NbReS4 (P-6m2)

This crystal was built from WReS4 (P-6m2; itself made from WS2 by substitution) by replacing W by Nb.

We optimised the atoms and lattice with plane-wave PBE+D3(BJ) in VASP, keeping the symmetry. For comparison we relaxed it with r2SCAN+D3(BJ) (our DFT code) and LDA (our DFT code).

Computing times, on virtual CPUs of a shared Intel Xeon (Granite Rapids) server
Method | k-points | One run
PBE+D3(BJ) (VASP) | 14×14×3 | not given
LDA (our DFT code) | 14×14×3 | 21 s on 1 CPU
r2SCAN+D3(BJ) (our DFT code) | 14×14×3 | 49 s on 1 CPU
One run is the wall time to compute the 6-atom cell from scratch, at fixed geometry with those k-points, plus any analysis of its bands, orbitals and charges, which differs between methods.

A machine-learned potential finds that this structure, once disturbed, distorts and gains at least 26 meV per atom. The density of states is a broadened average over interpolated bands, and can be 20% or more from the value at the Fermi level itself. The formation energy's elemental references include the S8 molecule.

Property | Method and value
Formation energy (eV/atom) | PBE+D3(BJ) gives −0.798, r2SCAN+D3(BJ) gives −0.879, LDA gives −0.875
Volume per atom (Å³) | PBE+D3(BJ) gives 17.77, r2SCAN+D3(BJ) gives 18.49, LDA gives 17.32
Density of states at E_F (states/eV per atom) | PBE+D3(BJ) gives 0.76, r2SCAN+D3(BJ) gives 0.67, LDA gives 0.75

It has no band gap in PBE+D3(BJ), and the states at the Fermi level are mainly Re d and Nb d.

The crystal is hexagonal (P-6m2). Its primitive cell in POSCAR format:
NbReS4
1.0
3.2596 0 0
-1.6298 2.8229 0
0 0 11.5901
S Nb Re
4 1 1
Direct
0 0 0.3724
0.3333 0.6667 0.8639
0 0 0.6276
0.3333 0.6667 0.1361
0 0 0
0.3333 0.6667 0.5